Tetragonal Mo8Zn from first principles

Mo8Zn was modelled from V8Zn (I4/mmm) by replacing V by Mo.

Method
The geometry is from PBEsol (VASP, 500 eV cutoff) under symmetry constraints. Values from the machine-learned potential PET-OMat-S follow a separate relaxation.

Computing times, on virtual CPUs of a shared AMD EPYC server
Method | k-points | One run
PBEsol (VASP) | 11×11×11 | 95 s on 12 CPUs
r2SCAN (VASP) | 11×11×11 | 4.4 min on 12 CPUs
PET-OMat-S | n/a | under 1 s on 1 CPU
One run is the wall time to compute the 9-atom cell from scratch, at fixed geometry with those k-points, plus any analysis of its bands, orbitals and charges, which differs between methods.

The density of states is a broadened average over interpolated bands, and can be 20% or more from the value at the Fermi level itself.

Structure
Tetragonal, I4/mmm (No. 139), with a = 9.356 Å, c = 3.123 Å
Mo 8h (0.331, 0.331, 0), 8i (0, 0.330, 0)
Zn 2a (0, 0, 0)

Properties
Property | Method and value
Formation energy (eV/atom) | PBEsol gives 0.074, PET-OMat-S gives 0.072
Volume per atom (Å³) | PBEsol gives 15.19, PET-OMat-S gives 15.64
Bulk modulus (GPa) | PET-OMat-S gives 216
Density of states at E_F (states/eV per atom) | PBEsol gives 0.78

It has no band gap in PBEsol, and the states at the Fermi level are mainly Mo d.

Stability
At 0 K, PET-OMat-S finds no imaginary vibration in a supercell of 18 atoms. In PBEsol it is unstable against its elements.